Relaxed structures: CuGaSe2

Shear strain was applied to CuGaSe2 between [110] and [001]. The strain is the decrease of the right angle between them, in hundredths of a radian. Only the atoms relaxed in the strained cells.

CuGaSe2 (I-42d), +1.2% shear strain between [110] and [001], relaxed in HSE06 (VASP):
{"group": "Cc", "cell": {"a": 7.988, "b": 7.988, "c": 6.803, "beta": 125.26}, "sites": [["Cu", "4a", 0.3736, 0.3754, 0.5], ["Ga", "4a", 0.3748, 0.1253, 0.0001], ["Se", "4a", 0.0019, 0.1258, 0.7507], ["Se", "4a", 0.4997, 0.1243, 0.7493]]}

CuGaSe2 (I-42d), +1.2% shear strain between [110] and [001], relaxed in PBEsol (GPAW):
{"group": "Cc", "cell": {"a": 7.905, "b": 7.905, "c": 6.782, "beta": 124.96}, "sites": [["Cu", "4a", 0.3737, 0.375, 0.5], ["Ga", "4a", 0.3746, 0.1253, 0.0001], ["Se", "4a", 0.005, 0.3707, 0.2496], ["Se", "4a", 0.4967, 0.3794, 0.2504]]}

CuGaSe2 (I-42d), +1.2% shear strain between [110] and [001], relaxed in r2SCAN (VASP):
{"group": "Cc", "cell": {"a": 7.934, "b": 7.934, "c": 6.784, "beta": 125.09}, "sites": [["Cu", "4a", 0.3736, 0.3752, 0.5], ["Ga", "4a", 0.3747, 0.1253, 0], ["Se", "4a", 0.0024, 0.3732, 0.2495], ["Se", "4a", 0.4993, 0.3768, 0.2505]]}

CuGaSe2 (I-42d), +2.4% shear strain between [110] and [001], relaxed in HSE06 (VASP):
{"group": "Cc", "cell": {"a": 7.989, "b": 7.988, "c": 6.764, "beta": 124.81}, "sites": [["Cu", "4a", 0.3722, 0.3757, 0.4999], ["Ga", "4a", 0.3746, 0.1256, 0.0002], ["Se", "4a", 0.0001, 0.3756, 0.2486], ["Se", "4a", 0.0031, 0.1258, 0.7513]]}

CuGaSe2 (I-42d), +2.4% shear strain between [110] and [001], relaxed in PBEsol (GPAW):
{"group": "Cc", "cell": {"a": 7.906, "b": 7.905, "c": 6.743, "beta": 124.5}, "sites": [["Cu", "4a", 0.3724, 0.375, 0.4999], ["Ga", "4a", 0.3742, 0.1256, 0.0002], ["Se", "4a", 0.0056, 0.3707, 0.2492], ["Se", "4a", 0.4977, 0.3796, 0.2507]]}

CuGaSe2 (I-42d), +2.4% shear strain between [110] and [001], relaxed in r2SCAN (VASP):
{"group": "Cc", "cell": {"a": 7.934, "b": 7.934, "c": 6.745, "beta": 124.64}, "sites": [["Cu", "4a", 0.3724, 0.3751, 0.4999], ["Ga", "4a", 0.3743, 0.1256, 0.0001], ["Se", "4a", 0.0003, 0.1231, 0.7508], ["Se", "4a", 0.003, 0.3733, 0.2491]]}

CuGaSe2 (I-42d), +3.6% shear strain between [110] and [001], relaxed in HSE06 (VASP):
{"group": "Cc", "cell": {"a": 7.989, "b": 7.988, "c": 6.725, "beta": 124.35}, "sites": [["Cu", "4a", 0.371, 0.3758, 0.4998], ["Ga", "4a", 0.3743, 0.1261, 0.0003], ["Se", "4a", 0.0006, 0.3757, 0.2481], ["Se", "4a", 0.0041, 0.1257, 0.7518]]}

CuGaSe2 (I-42d), +3.6% shear strain between [110] and [001], relaxed in PBEsol (GPAW):
{"group": "Cc", "cell": {"a": 7.907, "b": 7.905, "c": 6.705, "beta": 124.04}, "sites": [["Cu", "4a", 0.371, 0.3751, 0.4997], ["Ga", "4a", 0.374, 0.1258, 0.0005], ["Se", "4a", 0.0061, 0.3706, 0.2487], ["Se", "4a", 0.4988, 0.3796, 0.2512]]}

CuGaSe2 (I-42d), +3.6% shear strain between [110] and [001], relaxed in r2SCAN (VASP):
{"group": "Cc", "cell": {"a": 7.935, "b": 7.934, "c": 6.707, "beta": 124.18}, "sites": [["Cu", "4a", 0.3709, 0.3757, 0.4998], ["Ga", "4a", 0.3742, 0.1259, 0.0003], ["Se", "4a", 0.0015, 0.1232, 0.7515], ["Se", "4a", 0.0034, 0.373, 0.2484]]}
